Relaxed structures: ZnS

In ZnS, one Zn atom in 18 (site 2 of 3) was replaced by Be, Sc or Rh. All runs used one cell of 36 atoms, in which the atoms and the lattice relaxed.

Be substituting for Zn (site 2 of 3) in ZnS (P63mc), 1 in 18, relaxed in r2SCAN (VASP):
{"group": "P31m", "cell": {"a": 6.559, "c": 18.584}, "sites": [["Be", "1a", 0, 0, 0.1671], ["S", "1a", 0, 0, 0.2823], ["S", "1a", 0, 0, 0.9577], ["S", "2b", "1/3", "2/3", 0.2911], ["S", "2b", "1/3", "2/3", 0.9616], ["S", "3c", 0, 0.3318, 0.4559], ["S", "3c", 0, 0.3346, 0.7924], ["S", "3c", 0, 0.6668, 0.6244], ["S", "3c", 0, 0.6889, 0.1289], ["Zn", "1a", 0, 0, 0.833], ["Zn", "2b", "1/3", "2/3", 0.1662], ["Zn", "2b", "1/3", "2/3", 0.8358], ["Zn", "3c", 0, 0.3289, 0.3305], ["Zn", "3c", 0, 0.3338, 0.6671], ["Zn", "3c", 0, 0.666, 0.4987], ["Zn", "3c", 0, 0.6711, 0.0032]]}

Be substituting for Zn (site 2 of 3) in ZnS (P63mc), 1 in 18, relaxed in PBEsol (VASP):
{"group": "P31m", "cell": {"a": 6.524, "c": 18.481}, "sites": [["Be", "1a", 0, 0, 0.167], ["S", "1a", 0, 0, 0.2821], ["S", "1a", 0, 0, 0.9576], ["S", "2b", "1/3", "2/3", 0.291], ["S", "2b", "1/3", "2/3", 0.9618], ["S", "3c", 0, 0.3317, 0.4559], ["S", "3c", 0, 0.3348, 0.7924], ["S", "3c", 0, 0.6669, 0.6243], ["S", "3c", 0, 0.6892, 0.1291], ["Zn", "1a", 0, 0, 0.8328], ["Zn", "2b", "1/3", "2/3", 0.1661], ["Zn", "2b", "1/3", "2/3", 0.836], ["Zn", "3c", 0, 0.3288, 0.3304], ["Zn", "3c", 0, 0.334, 0.667], ["Zn", "3c", 0, 0.6658, 0.4986], ["Zn", "3c", 0, 0.6711, 0.0033]]}

Sc substituting for Zn (site 2 of 3) in ZnS (P63mc), 1 in 18, spin-polarized, relaxed in r2SCAN (VASP):
{"group": "P31m", "cell": {"a": 6.64, "c": 18.77}, "sites": [["S", "1a", 0, 0, 0.2988], ["S", "1a", 0, 0, 0.9596], ["S", "2b", "1/3", "2/3", 0.2924], ["S", "2b", "1/3", "2/3", 0.9554], ["S", "3c", 0, 0.3319, 0.7915], ["S", "3c", 0, 0.3346, 0.4601], ["S", "3c", 0, 0.6462, 0.1217], ["S", "3c", 0, 0.6663, 0.626], ["Sc", "1a", 0, 0, 0.165], ["Zn", "1a", 0, 0, 0.8342], ["Zn", "2b", "1/3", "2/3", 0.1673], ["Zn", "2b", "1/3", "2/3", 0.831], ["Zn", "3c", 0, 0.3324, 0.6671], ["Zn", "3c", 0, 0.3377, 0.3361], ["Zn", "3c", 0, 0.6616, 0.9971], ["Zn", "3c", 0, 0.6673, 0.5012]]}

Sc substituting for Zn (site 2 of 3) in ZnS (P63mc), 1 in 18, spin-polarized, relaxed in PBEsol (VASP):
{"group": "P31m", "cell": {"a": 6.602, "c": 18.661}, "sites": [["S", "1a", 0, 0, 0.2977], ["S", "1a", 0, 0, 0.9593], ["S", "2b", "1/3", "2/3", 0.2929], ["S", "2b", "1/3", "2/3", 0.9555], ["S", "3c", 0, 0.3321, 0.7914], ["S", "3c", 0, 0.3343, 0.4602], ["S", "3c", 0, 0.647, 0.1218], ["S", "3c", 0, 0.6664, 0.6261], ["Sc", "1a", 0, 0, 0.1641], ["Zn", "1a", 0, 0, 0.8337], ["Zn", "2b", "1/3", "2/3", 0.1682], ["Zn", "2b", "1/3", "2/3", 0.831], ["Zn", "3c", 0, 0.3327, 0.6668], ["Zn", "3c", 0, 0.3366, 0.3361], ["Zn", "3c", 0, 0.6621, 0.997], ["Zn", "3c", 0, 0.6672, 0.5014]]}

Rh substituting for Zn (site 2 of 3) in ZnS (P63mc), 1 in 18, spin-polarized, relaxed in r2SCAN (VASP):
{"group": "P31m", "cell": {"a": 6.599, "c": 18.715}, "sites": [["Rh", "1a", 0, 0, 0.167], ["S", "1a", 0, 0, 0.2941], ["S", "1a", 0, 0, 0.9583], ["S", "2b", "1/3", "2/3", 0.2919], ["S", "2b", "1/3", "2/3", 0.957], ["S", "3c", 0, 0.3328, 0.7915], ["S", "3c", 0, 0.3337, 0.4589], ["S", "3c", 0, 0.6606, 0.1239], ["S", "3c", 0, 0.6666, 0.6254], ["Zn", "1a", 0, 0, 0.8338], ["Zn", "2b", "1/3", "2/3", 0.1673], ["Zn", "2b", "1/3", "2/3", 0.8324], ["Zn", "3c", 0, 0.3331, 0.667], ["Zn", "3c", 0, 0.334, 0.3342], ["Zn", "3c", 0, 0.6652, 0.9992], ["Zn", "3c", 0, 0.6669, 0.5007]]}

Rh substituting for Zn (site 2 of 3) in ZnS (P63mc), 1 in 18, spin-polarized, relaxed in PBEsol (VASP):
{"group": "P31m", "cell": {"a": 6.559, "c": 18.606}, "sites": [["Rh", "1a", 0, 0, 0.1682], ["S", "1a", 0, 0, 0.2933], ["S", "1a", 0, 0, 0.9581], ["S", "2b", "1/3", "2/3", 0.2914], ["S", "2b", "1/3", "2/3", 0.9578], ["S", "3c", 0, 0.3332, 0.7916], ["S", "3c", 0, 0.3336, 0.4584], ["S", "3c", 0, 0.6658, 0.1247], ["S", "3c", 0, 0.6667, 0.6252], ["Zn", "1a", 0, 0, 0.8335], ["Zn", "2b", "1/3", "2/3", 0.1667], ["Zn", "2b", "1/3", "2/3", 0.8331], ["Zn", "3c", 0, 0.3333, 0.6669], ["Zn", "3c", 0, 0.3345, 0.3337], ["Zn", "3c", 0, 0.6664, 0.9998], ["Zn", "3c", 0, 0.6669, 0.5003]]}
